Relaxed structures: ThP2

In ThP2, a fraction x of the Th atoms was replaced by Y. Every composition used one cell of 12 atoms with 4 of these sites, and the atoms and the lattice relaxed.

ThP2 (Pnma), relaxed in PBEsol:
{"group": "Pnma", "cell": {"a": 7.098, "b": 3.807, "c": 9.352}, "sites": [["P", "4c", 0.0864, 0.75, 0.9598], ["P", "4c", 0.1103, 0.75, 0.3389], ["Th", "4c", 0.1981, 0.75, 0.6513]]}

ThP2 (Pnma), relaxed in r2SCAN:
{"group": "Pnma", "cell": {"a": 7.252, "b": 3.87, "c": 9.428}, "sites": [["P", "4c", 0.082, 0.75, 0.9613], ["P", "4c", 0.1033, 0.75, 0.3396], ["Th", "4c", 0.2007, 0.75, 0.6534]]}

YThP4 (Pmn21), unstable to distortion according to a learned potential, relaxed in r2SCAN:
{"group": "Pmn2_1", "cell": {"a": 3.755, "b": 6.887, "c": 9.564}, "sites": [["P", "2a", 0, 0.1158, 0.844], ["P", "2a", 0, 0.1397, 0.4571], ["P", "2a", 0, 0.6269, 0.6568], ["P", "2a", 0, 0.6662, 0.0411], ["Th", "2a", 0, 0.5514, 0.349], ["Y", "2a", 0, 0.0558, 0.1519]]}

YP2 (Pnma), unstable to distortion according to a learned potential, relaxed in PBEsol:
{"group": "Pnma", "cell": {"a": 6.418, "b": 3.565, "c": 9.589}, "sites": [["P", "4c", 0.1141, 0.75, 0.9492], ["P", "4c", 0.1625, 0.75, 0.3446], ["Y", "4c", 0.187, 0.75, 0.6433]]}

YP2 (Pnma), unstable to distortion according to a learned potential, relaxed in r2SCAN:
{"group": "Pnma", "cell": {"a": 6.525, "b": 3.604, "c": 9.719}, "sites": [["P", "4c", 0.114, 0.75, 0.9506], ["P", "4c", 0.1597, 0.75, 0.3465], ["Y", "4c", 0.1911, 0.75, 0.645]]}
